Relaxed structures: In5P4Sb

A uniaxial stress strained In5P4Sb along [100]. Positive strain is tensile. Indices refer to the conventional cell of the ordered crystal (I-4m2). On the cubic axes of the simpler crystal in which P and Sb aren't told apart, [100] is of the type <110>. The atoms and the rest of the lattice relaxed, so that the only stress is the imposed one.

In5P4Sb (I-4m2), -2% uniaxial strain along [100], relaxed in PBEsol (VASP):
{"group": "Imm2", "cell": {"a": 4.166, "b": 4.254, "c": 30.297}, "sites": [["In", "2b", 0, 0.5, 0.0003], ["In", "2b", 0, 0.5, 0.1918], ["In", "2b", 0, 0.5, 0.4047], ["In", "2b", 0, 0.5, 0.5959], ["In", "2b", 0, 0.5, 0.8089], ["P", "2a", 0, 0, 0.0475], ["P", "2a", 0, 0, 0.4518], ["P", "2a", 0, 0, 0.6432], ["P", "2a", 0, 0, 0.8561], ["Sb", "2a", 0, 0, 0.2496]]}

In5P4Sb (I-4m2), -1% uniaxial strain along [100], relaxed in PBEsol (VASP):
{"group": "Imm2", "cell": {"a": 4.209, "b": 4.253, "c": 30.135}, "sites": [["In", "2a", 0, 0, 0.0002], ["In", "2a", 0, 0, 0.1916], ["In", "2a", 0, 0, 0.4046], ["In", "2a", 0, 0, 0.5957], ["In", "2a", 0, 0, 0.8088], ["P", "2b", 0, 0.5, 0.0476], ["P", "2b", 0, 0.5, 0.452], ["P", "2b", 0, 0.5, 0.6433], ["P", "2b", 0, 0.5, 0.8563], ["Sb", "2b", 0, 0.5, 0.2498]]}

In5P4Sb (I-4m2), +1% uniaxial strain along [100], relaxed in PBEsol (VASP):
{"group": "Imm2", "cell": {"a": 4.25, "b": 4.294, "c": 29.811}, "sites": [["In", "2a", 0, 0, 0.0002], ["In", "2a", 0, 0, 0.1915], ["In", "2a", 0, 0, 0.4047], ["In", "2a", 0, 0, 0.5956], ["In", "2a", 0, 0, 0.8089], ["P", "2b", 0, 0.5, 0.0476], ["P", "2b", 0, 0.5, 0.4521], ["P", "2b", 0, 0.5, 0.6432], ["P", "2b", 0, 0.5, 0.8565], ["Sb", "2b", 0, 0.5, 0.2498]]}

In5P4Sb (I-4m2), +2% uniaxial strain along [100], relaxed in PBEsol (VASP):
{"group": "Imm2", "cell": {"a": 4.249, "b": 4.337, "c": 29.641}, "sites": [["In", "2a", 0, 0, 0.0003], ["In", "2a", 0, 0, 0.1916], ["In", "2a", 0, 0, 0.4049], ["In", "2a", 0, 0, 0.5957], ["In", "2a", 0, 0, 0.8091], ["P", "2b", 0, 0.5, 0.0474], ["P", "2b", 0, 0.5, 0.4519], ["P", "2b", 0, 0.5, 0.643], ["P", "2b", 0, 0.5, 0.8564], ["Sb", "2b", 0, 0.5, 0.2496]]}

In5P4Sb (I-4m2), +2% uniaxial strain along [100], other dimensions held, relaxed in PBEsol (VASP):
{"group": "Imm2", "cell": {"a": 4.252, "b": 4.337, "c": 29.968}, "sites": [["In", "2b", 0, 0.5, 0.0003], ["In", "2b", 0, 0.5, 0.1917], ["In", "2b", 0, 0.5, 0.4048], ["In", "2b", 0, 0.5, 0.5958], ["In", "2b", 0, 0.5, 0.809], ["P", "2a", 0, 0, 0.0474], ["P", "2a", 0, 0, 0.4519], ["P", "2a", 0, 0, 0.6431], ["P", "2a", 0, 0, 0.8563], ["Sb", "2a", 0, 0, 0.2496]]}
